Relaxed structures: Pt3TeS2Se3

One point defect at a time was put into Pt3TeS2Se3: Se vacancy (site 1 of 3); Pt-on-Se antisite (site 2 of 3); Se interstitial. The perfect cell has 36 atoms. Its lattice was held, and the atoms relaxed.

A neutral Se vacancy (site 1 of 3) in Pt3TeS2Se3 (P3m1), 36-atom cell, relaxed in r2SCAN+D3(BJ):
{"group": "P3m1", "cell": {"a": 7.43, "c": 15.712}, "sites": [["Pt", "1b", "1/3", "2/3", 0.3469], ["Pt", "1b", "1/3", "2/3", 0.667], ["Pt", "1b", "1/3", "2/3", 0.9805], ["Pt", "3d", 0.3333, 0.1666, 0.3488], ["Pt", "3d", 0.3334, 0.1667, 0.6656], ["Pt", "3d", 0.3476, 0.1738, 0.9844], ["S", "1a", 0, 0, 0.5928], ["S", "1c", "2/3", "1/3", 0.7385], ["S", "3d", 0.0017, 0.5009, 0.5938], ["S", "3d", 0.1655, 0.3309, 0.7393], ["Se", "1a", 0, 0, 0.2659], ["Se", "1c", "2/3", "1/3", 0.4319], ["Se", "3d", 0.1675, 0.335, 0.431], ["Se", "3d", 0.5015, 0.003, 0.2646], ["Se", "3d", 0.5016, 0.0032, 0.8964], ["Te", "1c", "2/3", "1/3", 0.0884], ["Te", "3d", 0.1651, 0.3301, 0.0741]]}

A neutral Se vacancy (site 1 of 3) in Pt3TeS2Se3 (P3m1), 36-atom cell, relaxed in rVV10:
{"group": "P3m1", "cell": {"a": 7.611, "c": 15.515}, "sites": [["Pt", "1b", "1/3", "2/3", 0.3462], ["Pt", "1b", "1/3", "2/3", 0.6661], ["Pt", "1b", "1/3", "2/3", 0.9817], ["Pt", "3d", 0.3331, 0.1666, 0.348], ["Pt", "3d", 0.3334, 0.1667, 0.6652], ["Pt", "3d", 0.3467, 0.1734, 0.9857], ["S", "1a", 0, 0, 0.5903], ["S", "1c", "2/3", "1/3", 0.7401], ["S", "3d", 0.0013, 0.5006, 0.5913], ["S", "3d", 0.1658, 0.3316, 0.7407], ["Se", "1a", 0, 0, 0.2625], ["Se", "1c", "2/3", "1/3", 0.4337], ["Se", "3d", 0.1674, 0.3347, 0.4328], ["Se", "3d", 0.5016, 0.0033, 0.2613], ["Se", "3d", 0.5018, 0.0036, 0.8951], ["Te", "1c", "2/3", "1/3", 0.0928], ["Te", "3d", 0.1649, 0.3299, 0.0775]]}

A neutral Pt-on-Se antisite (site 2 of 3) in Pt3TeS2Se3 (P3m1), 36-atom cell, relaxed in r2SCAN+D3(BJ) (doubtful: the result may have an error that comes from the set-up or the analysis):
{"group": "P3m1", "cell": {"a": 7.43, "c": 15.712}, "sites": [["Pt", "1a", 0, 0, 0.4563], ["Pt", "1c", "2/3", "1/3", 0.3569], ["Pt", "1c", "2/3", "1/3", 0.654], ["Pt", "1c", "2/3", "1/3", 0.9808], ["Pt", "3d", 0.1662, 0.3324, 0.3582], ["Pt", "3d", 0.1665, 0.3331, 0.6595], ["Pt", "3d", 0.1667, 0.3334, 0.9804], ["S", "1a", 0, 0, 0.7333], ["S", "1b", "1/3", "2/3", 0.587], ["S", "3d", 0.3166, 0.1583, 0.5823], ["S", "3d", 0.5024, 0.0049, 0.7298], ["Se", "1b", "1/3", "2/3", 0.2724], ["Se", "1b", "1/3", "2/3", 0.8937], ["Se", "3d", 0.0005, 0.5003, 0.4392], ["Se", "3d", 0.3281, 0.1641, 0.2766], ["Se", "3d", 0.3336, 0.1668, 0.8947], ["Te", "1a", 0, 0, 0.0754], ["Te", "3d", 0.0005, 0.5002, 0.0761]]}

A neutral Pt-on-Se antisite (site 2 of 3) in Pt3TeS2Se3 (P3m1), 36-atom cell, relaxed in rVV10 (doubtful: the result may have an error that comes from the set-up or the analysis):
{"group": "P3m1", "cell": {"a": 7.611, "c": 15.515}, "sites": [["Pt", "1a", 0, 0, 0.4541], ["Pt", "1c", "2/3", "1/3", 0.3514], ["Pt", "1c", "2/3", "1/3", 0.6576], ["Pt", "1c", "2/3", "1/3", 0.9836], ["Pt", "3d", 0.1663, 0.3326, 0.3523], ["Pt", "3d", 0.1665, 0.333, 0.6623], ["Pt", "3d", 0.1667, 0.3333, 0.9831], ["S", "1a", 0, 0, 0.7385], ["S", "1b", "1/3", "2/3", 0.5875], ["S", "3d", 0.3156, 0.1578, 0.5827], ["S", "3d", 0.5018, 0.0036, 0.7346], ["Se", "1b", "1/3", "2/3", 0.2633], ["Se", "1b", "1/3", "2/3", 0.8939], ["Se", "3d", 0.0012, 0.5006, 0.4363], ["Se", "3d", 0.3285, 0.1643, 0.2688], ["Se", "3d", 0.3337, 0.1668, 0.8949], ["Te", "1a", 0, 0, 0.0808], ["Te", "3d", 0.001, 0.5005, 0.0814]]}

A neutral Se interstitial in Pt3TeS2Se3 (P3m1), 36-atom cell, relaxed in r2SCAN+D3(BJ) (doubtful: the result may have an error that comes from the set-up or the analysis):
37
Lattice="3.715 -6.4346 0 -7.4301 0 0 0 0 -15.7123" pbc="T T T"
Pt -1.991 -1.149 -15.161
Pt -3.842 -4.388 -15.069
Pt -5.721 -1.133 -15.069
Pt -0.191 -4.4 -14.982
Se 1.744 -5.479 -13.756
Se -3.819 -2.205 -13.791
Se -0.158 -2.185 -13.756
Se -2.006 -5.448 -13.729
S -3.702 -6.427 -11.615
S 0.023 -6.431 -11.618
S -5.552 -3.205 -11.632
S -1.843 -3.2 -11.618
Pt -3.692 -4.272 -10.493
Pt 0.029 -4.273 -10.502
Pt -5.545 -1.062 -10.493
Pt -1.838 -1.061 -10.482
S -1.825 -5.343 -9.376
S 1.886 -5.338 -9.372
S -3.686 -2.128 -9.357
S 0.035 -2.132 -9.372
Se -3.525 -6.325 -7.208
Se 0.178 -6.299 -7.192
Se -5.425 -3.132 -7.183
Se -1.651 -3.131 -7.192
Pt -1.623 -0.937 -5.956
Pt -3.523 -4.199 -5.936
Pt 0.182 -4.185 -5.855
Pt -5.398 -0.951 -5.936
Se -3.489 -2.014 -4.795
Se -1.696 -5.269 -4.566
Se 2.064 -5.273 -4.57
Se 0.18 -2.01 -4.57
Se -4.557 -2.631 -2.768
Te -1.978 -3.344 -0.905
Te -0.109 -0.063 -0.936
Te -3.885 -0.041 -0.905
Te 1.648 -3.338 -0.666

A neutral Se interstitial in Pt3TeS2Se3 (P3m1), 36-atom cell, relaxed in rVV10 (doubtful: the result may have an error that comes from the set-up or the analysis):
37
Lattice="3.8054 -6.5912 0 -7.6108 0 0 0 0 -15.515" pbc="T T T"
Pt -2.077 -1.199 -15.049
Pt -3.985 -4.526 -14.942
Pt -5.912 -1.188 -14.942
Pt -0.257 -4.543 -14.821
Se -3.95 -2.28 -13.658
Se -2.112 -5.614 -13.59
Se 1.748 -5.646 -13.61
Se -0.21 -2.254 -13.61
S -5.687 -3.283 -11.508
S -1.896 -3.277 -11.491
S -3.786 -0.003 -11.491
S -0.002 -0.001 -11.481
Pt -3.785 -4.374 -10.357
Pt 0.029 -4.377 -10.373
Pt -5.681 -1.091 -10.357
Pt -1.89 -1.091 -10.339
S -1.864 -5.47 -9.239
S 1.931 -5.464 -9.23
S -3.777 -2.181 -9.208
S 0.039 -2.187 -9.23
Se -3.566 -6.453 -7.091
Se 0.23 -6.416 -7.073
Se -5.529 -3.192 -7.067
Se -1.636 -3.184 -7.073
Pt -3.56 -4.282 -5.814
Pt -5.488 -0.942 -5.814
Pt -1.598 -0.923 -5.816
Pt 0.229 -4.262 -5.695
Se -3.514 -2.029 -4.725
Se -1.701 -5.376 -4.402
Se 2.166 -5.366 -4.398
Se 0.241 -2.032 -4.398
Se -4.615 -2.665 -2.724
Te -2.069 -3.455 -1.001
Te -4.027 -0.064 -1.001
Te -0.15 -0.086 -1.046
Te 1.603 -3.469 -0.718
